Computed properties of SrHfAu10 (P6/mmm)

SrHfAu10 was modelled from SrHfCu10 (P6/mmm; itself made from SmCu5 by substitution) by replacing Cu by Au.

How was it computed?
VASP relaxed the cell in PBEsol, with PBE PAW potentials (Sr_sv, Hf_pv, Au), a 500 eV cutoff, Gaussian smearing of 0.1 eV. A copy was also relaxed with the machine-learned potential MACE-MPA-0.

Computing times, on virtual CPUs of a shared Intel Xeon server
Method | k-points | One run
PBEsol (VASP) | 8×8×4 | 2.8 min on 2 CPUs
r2SCAN+rVV10 (VASP) | 8×8×4 | 5 min on 12 CPUs
HSEsol (VASP) | 4×4×2 | 11 min on 16 CPUs
MACE-MPA-0 | n/a | under 1 s on 1 CPU
One run is the wall time to compute the 12-atom cell from scratch, at fixed geometry with those k-points, plus any analysis of its bands, orbitals and charges, which differs between methods.

A machine-learned potential finds that this structure, once disturbed, distorts and gains at least 80 meV per atom. The density of states is a broadened average over interpolated bands, and can be 20% or more from the value at the Fermi level itself.

Where are the atoms?
The crystal is hexagonal (P6/mmm). Its primitive cell in extended XYZ format, in Å:
12
Lattice="2.7053 0 4.6856 -5.4105 0 0 0 -9.3461 0" pbc="T T T"
Au -2.705 0 1.562
Au 0 0 3.124
Au 1.353 -2.327 2.343
Au -1.353 -2.327 2.343
Au -2.705 -2.327 0
Au -2.705 -4.673 1.562
Au 0 -4.673 3.124
Au 1.353 -7.019 2.343
Au -1.353 -7.019 2.343
Au -2.705 -7.019 0
Sr 0 -4.673 0
Hf 0 0 0

What does the calculation predict?
Property | PBEsol | MACE-MPA-0
Formation energy (eV/atom) | −0.168 | −0.170
Volume per atom (Å³) | 19.74 | 20.99
Bulk modulus (GPa) | n/a | 104
Density of states within 0.4 eV of E_F (states/eV per atom) | 0.51 | n/a

It has no band gap in PBEsol, and the states at the Fermi level are mainly Au d and Hf d.

What is known of its stability?
At 0 K, MACE-MPA-0 finds it unstable, with imaginary vibration at the zone centre (down to 52i cm⁻¹).